Relaxed structures: InN

The crystal structure of InN was changed from wurtzite to zinc blende, rocksalt or NiAs type. The composition was held, and the atoms and the lattice relaxed within each structure's symmetry.

InN (P63/mmc), relaxed in PBEsol (GPAW):
{"group": "P6_3/mmc", "cell": {"a": 3.248, "c": 5.629}, "sites": [["In", "2a", 0, 0, 0], ["N", "2c", "1/3", "2/3", 0.25]]}
